Relaxed structures: PbS

In PbS, every Pb atom was replaced by Y or Ba. Each began in the structure of PbS, and the atoms and the lattice relaxed within its symmetry.

YS (Fm-3m), relaxed in LDA (SIESTA):
{"group": "Fm-3m", "cell": {"a": 5.422}, "sites": [["S", "4b", 0, 0, 0.5], ["Y", "4a", 0, 0, 0]]}

BaS (Fm-3m), held on the lattice of PbS, relaxed in LDA (SIESTA):
{"group": "Fm-3m", "cell": {"a": 5.88}, "sites": [["Ba", "4a", 0, 0, 0], ["S", "4b", 0, 0, 0.5]]}
